Relaxed structures: Sr2RuZnO6

In Sr2RuZnO6, every Sr atom was replaced by Ca or Ba. Each began in the structure of Sr2RuZnO6, and the atoms and the lattice relaxed within its symmetry.

Ca2RuZnO6 (I4/m), held on the lattice of Sr2RuZnO6, spin-polarized, relaxed in r2SCAN:
{"group": "I4/m", "cell": {"a": 5.521, "c": 8.016}, "sites": [["Ca", "4d", 0, 0.5, 0.25], ["O", "4e", 0, 0, 0.2569], ["O", "8h", 0.1688, 0.6954, 0.5], ["Ru", "2b", 0, 0, 0.5], ["Zn", "2a", 0, 0, 0]]}

Ca2RuZnO6 (I4/m), held on the lattice of Sr2RuZnO6, spin-polarized, relaxed in PBEsol:
{"group": "I4/m", "cell": {"a": 5.492, "c": 7.989}, "sites": [["Ca", "4d", 0, 0.5, 0.25], ["O", "4e", 0, 0, 0.258], ["O", "8h", 0.169, 0.6934, 0.5], ["Ru", "2b", 0, 0, 0.5], ["Zn", "2a", 0, 0, 0]]}

Ca2RuZnO6 (I4/m), held on the lattice of Sr2RuZnO6, spin-polarized, relaxed in HSE06:
{"group": "I4/m", "cell": {"a": 5.469, "c": 8.151}, "sites": [["Ca", "4d", 0, 0.5, 0.25], ["O", "4e", 0, 0, 0.2593], ["O", "8h", 0.165, 0.6972, 0.5], ["Ru", "2b", 0, 0, 0.5], ["Zn", "2a", 0, 0, 0]]}
